Magnetic moments of PbCo3Mn4O12 (R-3)

The starting structure is that of Mn7PbO12 (R-3), with the Mn on one of its sites replaced by Co.

VASP relaxed the atoms and the lattice in PBE+U, with PBE PAW potentials (O, Mn_pv, Co, Pb_d), a 520 eV cutoff, Gaussian smearing of 0.05 eV, U = 3.9 eV on Mn d, U = 3.32 eV on Co d and 5×5×5 k-points along the computed cell's own vectors. r2SCAN was run once at that geometry, with no U, from the same starting spins. The spins are collinear and spin–orbit coupling is left out, so no moment has an orbital part. An atom's moment is the part within a sphere round it, so the atoms' moments needn't add up to the cell's. In a test, such moments on V to Ni lay typically 0.2 to 0.4 μB from measured ordered moments. In a test, a search of spin orders like the one below ended with antiparallel spins for three in four known antiferromagnets, and with parallel ones for seven in eight ferromagnets.

Computing times, on virtual CPUs of a shared server
Method | k-points | Work | Runs | Total CPU time
PBE+U (VASP) | 5×5×5 | 1 cell of 20 atoms, relaxed | 14 | 38 h
r2SCAN (VASP) | 5×5×5 | 1 cell of 20 atoms, fixed geometry | 1 | 74 min
A total includes any relaxation, mostly from another method's geometry, and further runs for band edges, spin states, other properties or references, whose cells and meshes can differ.

In a metal, r2SCAN tends to overstate moments. The PBE+U formation energy is against the pure elements, each relaxed by the same method but with no U on Mn or Co. It includes the fitted corrections of Wang et al. (2021) that the Materials Project uses: −0.687 eV for each O, −1.668 eV for each Mn and −1.638 eV for each Co. In a test on known compounds, such values lay typically 0.05 eV per atom from measured enthalpies, and over 0.18 in one case of ten. It doesn't show whether the crystal is stable against other compounds.

The crystal is trigonal, R-3 (No. 148, hexagonal axes), with a = 10.518 Å, c = 6.468 Å. These and the sites are of the conventional cell, and the computed one has 20 atoms.

Element | Site | Position | Spin moment in PBE+U (μB) | Spin moment in r2SCAN (μB)
O | 18f | 0.0434, 0.2709, 0.0860 | −0.09 | 0.00
O | 18f | 0.1618, 0.1458, 0.3319 | −0.09 | 0.00
Mn | 9e | 0, 1/2, 0 | 3.95 | 3.81
Mn | 3b | 0, 0, 1/2 | 3.45 | 3.18
Co | 9d | 0, 1/2, 1/2 | 2.11 | 1.93
Pb | 3a | 0, 0, 0 | −0.02 | 0.02

Net spin moment of the 20-atom cell: PBE+U gives 21.00 μB, r2SCAN gives 21.00 μB
Formation energy: PBE+U gives −1.610 eV/atom
Volume: PBE+U gives 10.33 Å³ per atom

In PBE+U the state given has parallel spins, and no gap or one of under 0.1 eV. Its spins started with sizes of 5 μB on Mn and 4 μB on Co. The crystal was first relaxed from a start with parallel spins, and two other patterns of signs were then tried at that geometry. The first state is the one given. The nearest other had antiparallel spins that don't cancel, with a net moment of 5.00 μB for this cell, and lay 53 meV per atom of Co or Mn above it. An order that wasn't tried may lie lower. The same was done from low starting moments on Co, which ended 16 meV per atom higher, with no moment on Co. The relaxation kept the symmetry of the atoms and their starting spins. Any distortions of under 0.02 Å were then averaged out.